Relaxed structures: Mg4PbSiO8

In Mg4PbSiO8, every Pb atom was replaced by Ti or Ge. Each began in the structure of Mg4PbSiO8, and the atoms and the lattice relaxed within its symmetry.

Mg4GeSiO8 (F-43m), held on the lattice of Mg4PbSiO8, relaxed in PBEsol (VASP):
{"group": "F-43m", "cell": {"a": 8.447}, "sites": [["Ge", "4a", 0, 0, 0], ["Mg", "16e", 0.1254, 0.1254, 0.6254], ["O", "16e", 0.1244, 0.1244, 0.8756], ["O", "16e", 0.1329, 0.1329, 0.3671], ["Si", "4c", 0.25, 0.25, 0.25]]}
